Crystal record: CrIn2Se4 (Imma)

The starting structure is a calculated one from the Alexandria database (agm006021939).

How was it computed?
PBEsol: plane-wave DFT, gave the structure
HSE06: hybrid DFT, at the PBEsol geometry
PET-OMat-S: machine-learned potential, relaxed for itself
r2SCAN: meta-GGA DFT, relaxed for itself

Computing times, on virtual CPUs of a shared Intel Xeon server
Method | k-points | One run
PBEsol | 5×5×5 | 85 s on 8 CPUs
r2SCAN | 5×5×5 | 2.4 min on 4 CPUs
HSE06 | 5×5×5 | 4.4 min on 16 CPUs
PET-OMat-S | n/a | under 1 s on 1 CPU
PBEsol+DMFT (w2dynamics) | 6×6×6 | not given
One run is the wall time to compute the 14-atom cell from scratch, at fixed geometry with those k-points, plus any analysis of its bands, orbitals and charges, which differs between methods. DMFT's k-points and times are for primitive cells, which can have fewer atoms, and one run covers its bands and all the iterations of its loop.

HSE06 tends to make a metal's bands too wide and its moments too large, so a GGA is often nearer to measurement. The density of states is a broadened average over interpolated bands, and can be 20% or more from the value at the Fermi level itself. Bulk CrIn2Se4 was computed with parallel spins. At its relaxed geometry under PBEsol, the lower of two antiparallel starts ends about 15 meV per magnetic atom higher, and no other order was tried.

Where are the atoms?
The crystal is orthorhombic, Imma (No. 74), with a = 7.786 Å, b = 8.060 Å, c = 10.968 Å. Its sites are Cr 4d (1/4, 1/4, 3/4); Se 8h (0, 0.545, 0.2477), 8i (0.238, 3/4, 0.0198); In 4a (0, 0, 0), 4e (0, 1/4, 0.3642).

What does the calculation predict?
Property | PBEsol | HSE06 | PET-OMat-S | r2SCAN
Formation energy (eV/atom) | −0.449 | n/a | −0.485 | −0.696
Spin moment per atom (μB) | 0.47 | 0.52 | n/a | 0.53
Volume per atom (Å³) | 24.58 | n/a | 26.11 | 25.36
Bulk modulus (GPa) | n/a | n/a | 47 | n/a
Density of states within 0.4 eV of E_F (states/eV per atom) | 0.31 | 0.20 | n/a | 0.29

It has no band gap in PBEsol, and the states at the Fermi level are mainly Cr d and Se p. It has none in HSE06 either. Dynamical mean-field theory (PBEsol+DMFT in w2dynamics; U = 4.5 eV and J = 0.7 eV on Cr d; a static U of 3 eV on Se p) describes the paramagnet at 600 K. Such results depend on U and J, and some true Mott insulators stay metals. The paramagnet is a bad metal, in which d electrons of Cr scatter too strongly to form quasiparticles, so it has no mass enhancement. It has unscreened d moments of up to 3.7 μB.

What is known of its stability?
At 0 K, PET-OMat-S finds no imaginary vibration at the zone centre.